Relaxed structures: SiO2

In SiO2, one Si atom in 8 was replaced by Al, Ga or Hf. All runs used one cell of 24 atoms, in which the atoms and the lattice relaxed.

Al substituting for Si in SiO2 (P42/mnm), 1 in 8, relaxed in PBEsol (VASP):
{"group": "Immm", "cell": {"a": 5.937, "b": 5.989, "c": 10.803}, "sites": [["Al", "2d", 0, 0.5, 0], ["O", "4g", 0, 0.1897, 0], ["O", "4h", 0, 0.1932, 0.5], ["O", "8l", 0, 0.1948, 0.2478], ["O", "8m", 0.1929, 0.5, 0.3756], ["O", "8m", 0.2014, 0.5, 0.1316], ["Si", "2b", 0, 0.5, 0.5], ["Si", "4i", 0, 0, 0.1227], ["Si", "4i", 0, 0, 0.3729], ["Si", "4j", 0, 0.5, 0.2492]]}

Ga substituting for Si in SiO2 (P42/mnm), 1 in 8, relaxed in PBEsol (VASP):
{"group": "Immm", "cell": {"a": 5.961, "b": 6.028, "c": 10.872}, "sites": [["Ga", "2d", 0, 0.5, 0], ["O", "4g", 0, 0.185, 0], ["O", "4h", 0, 0.1918, 0.5], ["O", "8l", 0, 0.1948, 0.2471], ["O", "8m", 0.1921, 0.5, 0.3761], ["O", "8m", 0.2047, 0.5, 0.1365], ["Si", "2b", 0, 0.5, 0.5], ["Si", "4i", 0, 0, 0.123], ["Si", "4i", 0, 0, 0.3722], ["Si", "4j", 0, 0.5, 0.251]]}

Hf substituting for Si in SiO2 (P42/mnm), 1 in 8, relaxed in PBEsol (VASP):
{"group": "Immm", "cell": {"a": 6.008, "b": 6.141, "c": 11.01}, "sites": [["Hf", "2d", 0, 0.5, 0], ["O", "4g", 0, 0.1772, 0], ["O", "4h", 0, 0.1878, 0.5], ["O", "8l", 0, 0.1939, 0.2467], ["O", "8m", 0.1912, 0.5, 0.3781], ["O", "8m", 0.2058, 0.5, 0.1431], ["Si", "2b", 0, 0.5, 0.5], ["Si", "4i", 0, 0, 0.1256], ["Si", "4i", 0, 0, 0.3694], ["Si", "4j", 0, 0.5, 0.2564]]}
